Monoclinic Sc3In3Ga2N8 from first principles

The starting structure is that of ScN (Fm-3m), with 1/4 of the Sc replaced by Ga and 3/8 of the Sc replaced by In in one ordered arrangement.

Method
We optimised the atoms and lattice with plane-wave r2SCAN, keeping the symmetry. We then ran the hybrid HSE06 on the result. For comparison we relaxed it with PBEsol.

Computing times, on virtual CPUs of a shared AMD EPYC server
Method | k-points | One run
r2SCAN | 5×4×5 | 98 s on 1 CPU
PBEsol | 5×4×5 | 72 s on 1 CPU
r2SCAN+D3(BJ)+SOC | 5×4×5 | 1.7 min on 2 CPUs
HSE06 | 3×2×3 | 79 s on 1 CPU
DD-r2SCANH | 3×2×3 | 1.7 min on 1 CPU
One run is the wall time to compute the 16-atom cell from scratch, at fixed geometry with those k-points, plus any analysis of its bands, orbitals and charges, which differs between methods. One run of DD-r2SCANH leaves out the run for its permittivity.

Structure
The crystal is monoclinic (P2/m). Its primitive cell in extended XYZ format, in Å:
16
Lattice="-5.5445 0.0005 0 0 0 -6.3745 1.8626 -5.1547 0" pbc="T T T"
N 0.032 -3.814 -3.187
N 0.08 -3.87 0
N -0.853 -1.232 -1.616
N -2.829 -3.922 -1.616
N -3.714 -1.341 -3.187
N -0.853 -1.232 -4.758
N -2.829 -3.922 -4.758
N -3.762 -1.284 0
Sc 0.931 -2.577 -4.779
Sc 0.931 -2.577 -1.596
Sc -1.841 -2.577 -3.187
Ga 0 0 0
Ga 0 0 -3.187
In -2.772 0 -4.773
In -1.841 -2.577 0
In -2.772 0 -1.601

Sc has 6 N at 2.21 to 2.29 Å; In has 6 N at 2.28 to 2.32 Å; Ga has 6 N at 2.17 to 2.27 Å.

Stability
At 0 K, r2SCAN finds no imaginary vibration at the zone centre.

Properties
Property | r2SCAN | HSE06 | PBEsol
Band gap (eV) | 1.74 | 2.41 | 1.32
Formation energy (eV/atom) | −0.773 | n/a | −0.683
Volume per atom (Å³) | 11.39 | n/a | 11.28
Mean static permittivity | 74.4 | n/a | 71.6
Bulk modulus (GPa) | n/a | n/a | 199
Harmonic-mean electron mass (m_e) | 0.219 | n/a | 0.204

In r2SCAN the gap is indirect; the valence edge is mainly N p.